Relaxed structures: HgTe

The amount of Ge in HgTe was varied, by putting it in place of one Te atom in cells of 24 and 12 atoms. In each cell the atoms and the lattice relaxed.

HgTe (P3221), relaxed in B3LYP (doubtful: it relaxed to a cell whose proportions differ from the given one's by over 8%):
{"group": "P3_221", "cell": {"a": 5.455, "c": 10.744}, "sites": [["Hg", "3b", 0, 0.793, "5/6"], ["Te", "3a", 0, 0.4229, "1/3"]]}

Ge substituting for Te in HgTe (P3221), 8.33% Ge, relaxed in r2SCAN:
24
Lattice="4.7032 -7.9375 -0.0276 4.7032 7.9375 0.0276 0 0.0355 10.1773" pbc="T T T"
Hg 6.373 2.759 0.027
Hg 1.475 2.396 0.105
Hg 3.97 -1.256 0.175
Te 4.629 -4.006 1.708
Ge 2.338 0.006 1.696
Te 6.97 0.006 1.696
Te 4.629 4.018 1.684
Hg 3.97 1.268 3.218
Hg 1.475 -2.385 3.287
Hg 6.373 -2.748 3.365
Hg 8.676 1.207 3.431
Te 3.551 -1.708 4.955
Te 5.889 -5.816 5.072
Te 5.853 2.132 5.114
Te 3.567 6 5.144
Hg 3.978 -3.85 6.686
Hg 1.569 0.024 6.785
Hg 6.079 0.024 6.785
Hg 3.978 3.898 6.884
Te 3.567 -5.952 8.426
Te 5.853 -2.085 8.455
Te 5.889 5.863 8.498
Te 3.551 1.755 8.615
Hg 8.676 -1.16 10.139

Ge substituting for Te in HgTe (P3221), 8.33% Ge, relaxed in PBEsol:
24
Lattice="4.5357 -7.7232 -0.0357 4.5357 7.7232 0.0357 0 0.0455 10.0065" pbc="T T T"
Hg 6.061 2.575 0.018
Hg 3.808 -1.283 0.121
Hg 1.31 2.149 0.143
Te 4.337 -3.893 1.674
Ge 2.215 0.008 1.668
Te 6.584 0.008 1.668
Te 4.337 3.908 1.661
Hg 1.31 -2.134 3.193
Hg 3.808 1.298 3.215
Hg 6.061 -2.56 3.317
Hg 8.277 1.294 3.384
Te 5.776 -5.583 4.939
Te 3.489 -1.591 4.854
Te 5.731 2.179 5.042
Te 3.496 5.953 5.066
Hg 3.914 -3.788 6.52
Hg 1.659 0.03 6.671
Hg 5.998 0.03 6.671
Hg 3.914 3.849 6.822
Te 3.496 -5.893 8.276
Te 5.731 -2.118 8.3
Te 5.776 5.644 8.403
Te 3.489 1.652 8.488
Hg 8.277 -1.233 9.958

Ge substituting for Te in HgTe (P3221), 8.33% Ge, relaxed in HSE06:
24
Lattice="4.8316 -7.9545 0.0273 4.8316 7.9545 -0.0273 0 -0.0348 10.1396" pbc="T T T"
Hg 6.632 2.816 0.05
Hg 4.094 -1.262 0.191
Te 4.791 3.981 1.64
Te 4.791 -3.993 1.74
Ge 2.433 -0.006 1.69
Te 7.254 -0.006 1.69
Hg 4.094 1.251 3.189
Hg 6.632 -2.828 3.33
Hg 4.173 -6.808 3.409
Hg 6.244 5.329 3.473
Te 3.53 -1.774 4.951
Te 5.994 -5.865 5.133
Te 8.441 -2.017 5.144
Te 5.955 2.075 5.099
Hg 4.173 -3.872 6.697
Hg 1.685 -0.023 6.76
Hg 6.196 -0.023 6.76
Hg 4.173 3.826 6.822
Te 5.955 -2.121 8.421
Te 8.441 1.97 8.375
Te 5.994 5.818 8.386
Te 3.53 1.728 8.569
Hg 6.244 -5.375 10.047
Hg 4.173 6.762 10.11

Ge substituting for Te in HgTe (P3221), 16.7% Ge, relaxed in r2SCAN:
12
Lattice="2.4291 -3.917 -0.0442 2.4291 3.917 0.0442 0 0.2327 19.7551" pbc="T T T"
Hg 1.74 2.533 0.363
Ge 2.454 0.019 1.646
Hg 1.74 -2.494 2.93
Te 3.6 -1.291 4.654
Hg 1.795 0.399 6.328
Te 3.516 2.225 8.078
Hg 3.997 -0.966 9.764
Te 2.259 0.136 11.524
Hg 3.997 1.238 13.284
Te 3.516 -1.953 14.97
Hg 1.795 -0.127 16.72
Te 3.6 1.563 18.394

Ge substituting for Te in HgTe (P3221), 16.7% Ge, relaxed in PBEsol:
12
Lattice="2.2573 -3.8089 -0.0665 2.2573 3.8089 0.0665 0 0.338 19.7994" pbc="T T T"
Hg 1.559 2.486 0.334
Ge 2.055 0.028 1.65
Hg 1.559 -2.43 2.965
Te 3.511 -1.292 4.656
Hg 1.695 0.289 6.377
Te 3.407 2.007 8.184
Hg 3.622 -1.089 9.794
Te 1.959 0.197 11.55
Hg 3.622 1.483 13.306
Te 3.407 -1.613 14.915
Hg 1.695 0.106 16.722
Te 3.511 1.687 18.443

Ge substituting for Te in HgTe (P3221), 16.7% Ge, relaxed in HSE06:
12
Lattice="2.6717 -3.8352 0.0146 2.6717 3.8352 -0.0146 0 -0.067 19.6237" pbc="T T T"
Hg 1.905 2.487 0.318
Ge 2.811 -0.006 1.635
Hg 1.905 -2.498 2.953
Te 3.735 -1.303 4.651
Hg 2.009 0.387 6.268
Te 3.726 2.152 7.905
Hg 4.552 -0.887 9.679
Te 2.737 -0.039 11.447
Hg 4.552 0.809 13.215
Te 3.726 -2.231 14.989
Hg 2.009 -0.465 16.626
Te 3.735 1.225 18.243
